HfZrMo6N8 (Fmmm)

This crystal was derived from HfTi3N4 (Pmmm; itself made from TiN by substitution) by replacing 50% of the Hf by Zr in an ordered pattern, then replacing Ti by Mo.

Method
VASP relaxed the cell in r2SCAN, with PBE PAW potentials (N, Zr_sv, Mo_sv, Hf_pv), a 520 eV cutoff, Gaussian smearing of 0.1 eV. A copy was also relaxed with PBEsol (VASP) and the machine-learned potential SevenNet-0.

Computing times, on virtual CPUs of a shared Intel Xeon server
Method | k-points | One run
r2SCAN (VASP) | 6×6×6 | not given
r2SCAN (GPAW) | 6×6×6 | 17 min on 8 CPUs
PBEsol (VASP) | 6×6×6 | not given
OFR2 (VASP) | 6×6×6 | not given
MS2 (VASP) | 6×6×6 | not given
SevenNet-0 | n/a | under 1 s on 1 CPU
One run is the wall time to compute the 16-atom cell from scratch, at fixed geometry with those k-points, plus any analysis of its bands, orbitals and charges, which differs between methods.

A machine-learned potential finds that this structure, once disturbed, distorts and gains at least 124 meV per atom. The density of states is a broadened average over interpolated bands, and can be 20% or more from the value at the Fermi level itself.

Structure
The crystal is orthorhombic (Fmmm). Its primitive cell in POSCAR format:
HfZrMo6N8
1.0
-3.2838 4.3665 0
-3.2838 -4.3665 0
3.2838 0 5.9721
N Mo Zr Hf
8 6 1 1
Direct
0.3926 0.8926 0.2544
0.8618 0.3618 0.2544
0.6074 0.1074 0.7456
0.1382 0.6382 0.7456
0.7475 0.7525 0
0.2525 0.2475 0
0 0 0.5
0.5 0.5 0.5
0.3587 0.3587 0.7174
0.8587 0.8587 0.7174
0.1413 0.1413 0.2826
0.6413 0.6413 0.2826
0.2286 0.7286 0.4572
0.7714 0.2714 0.5428
0 0.5 0
0.5 0 0

Stability
At 0 K, SevenNet-0 finds it unstable, with imaginary vibration at the zone centre (down to 201i cm⁻¹).

Properties
Formation energy (eV/atom): r2SCAN gives −0.669, PBEsol gives −0.716, SevenNet-0 gives −0.639
Volume per atom (Å³): r2SCAN gives 10.70, PBEsol gives 10.40, SevenNet-0 gives 10.66
Density of states within 0.4 eV of E_F (states/eV per atom): r2SCAN gives 0.52, PBEsol gives 0.57

It has no band gap in r2SCAN, and the states at the Fermi level are mainly Mo d. The hybrid HSE06 in the program VASP has no result, as it failed a test of convergence.